Relaxed structures: CaSO4

Hydrostatic pressure was applied to CaSO4. The atoms and the lattice relaxed at each pressure.

CaSO4 (F-43m), at 1 GPa, relaxed in PBEsol (Quantum ESPRESSO):
{"group": "F-43m", "cell": {"a": 8.409}, "sites": [["Ca", "4c", 0.25, 0.25, 0.25], ["O", "16e", 0.1015, 0.1015, 0.1015], ["S", "4a", 0, 0, 0]]}

CaSO4 (F-43m), at 2 GPa, relaxed in PBEsol (Quantum ESPRESSO):
{"group": "F-43m", "cell": {"a": 8.359}, "sites": [["Ca", "4d", 0.25, 0.25, 0.75], ["O", "16e", 0.1019, 0.1019, 0.8981], ["S", "4a", 0, 0, 0]]}

CaSO4 (F-43m), at 3 GPa, relaxed in PBEsol (Quantum ESPRESSO):
{"group": "F-43m", "cell": {"a": 8.313}, "sites": [["Ca", "4c", 0.25, 0.25, 0.25], ["O", "16e", 0.1023, 0.1023, 0.1023], ["S", "4a", 0, 0, 0]]}
